Trigonal In2Al3As2Sb3 from first principles

This crystal was modelled from In2Ga3As2Sb3 (R3m; itself made from GaSb by substitution) by replacing Ga by Al.

The geometry is from r2SCAN (500 eV cutoff) under symmetry constraints. Values from the hybrid HSE06, PBEsol and the machine-learned potential SevenNet-0 follow a separate relaxation.

Computing times, on virtual CPUs of a shared AMD EPYC server
Method | k-points | One run
r2SCAN | 7×7×7 | 2.4 min on 1 CPU
PBEsol | 7×7×7 | 1.8 min on 1 CPU
r2SCAN+SOC | 7×7×7 | 2.1 min on 2 CPUs
HSE06 | 7×7×7 | 53 s on 16 CPUs
LC-ωPBE | 4×4×4 | 2.3 min on 2 CPUs
SevenNet-0 | n/a | under 1 s on 1 CPU
One run is the wall time to compute the 10-atom cell from scratch, at fixed geometry with those k-points, plus any analysis of its bands, orbitals and charges, which differs between methods. Semilocal runs correct the energies, forces and stresses of LC-ωPBE for a coarse k-mesh, and a single run's time leaves them out.

Spin-orbit coupling is left out of the properties listed below, though the crystal holds Sb.

Property | Method and value
Band gap (eV) | r2SCAN gives 0.03, HSE06 gives 0.26, PBEsol gives 0.00
Formation energy (eV/atom) | r2SCAN gives −0.313, HSE06 gives −0.311, PBEsol gives −0.148, SevenNet-0 gives −0.213
Volume per atom (Å³) | r2SCAN gives 29.00, HSE06 gives 28.93, PBEsol gives 28.71, SevenNet-0 gives 29.87
Bulk modulus (GPa) | SevenNet-0 gives 47
Highest TO phonon at Γ (cm⁻¹) | r2SCAN gives 353, PBEsol gives 347, SevenNet-0 gives 308

The r2SCAN gap is so narrow that the bands may be crossed or inverted. LC-ωPBE typically makes a semiconductor's gap 4.5 eV too wide. The hybrid LC-ωPBE in a DFT program disagrees on the band gap, giving 4.70 eV.

At 0 K, r2SCAN finds no imaginary vibration at the zone centre.

The crystal is trigonal (R3m). Its primitive cell in extended XYZ format, in Å:
10
Lattice="0 2.1704 -3.7593 0 -4.3408 0 -17.7713 0 2.5062" pbc="T T T"
Al -14.072 -2.17 1.253
Al -10.498 0 0
Al -7.329 -2.17 -1.253
As -9.801 -2.17 -1.253
As -2.714 0 0
In -0.084 0 0
In -3.592 0 -2.506
Sb -16.727 -2.17 1.253
Sb -13.171 0 0
Sb -6.427 0 -2.506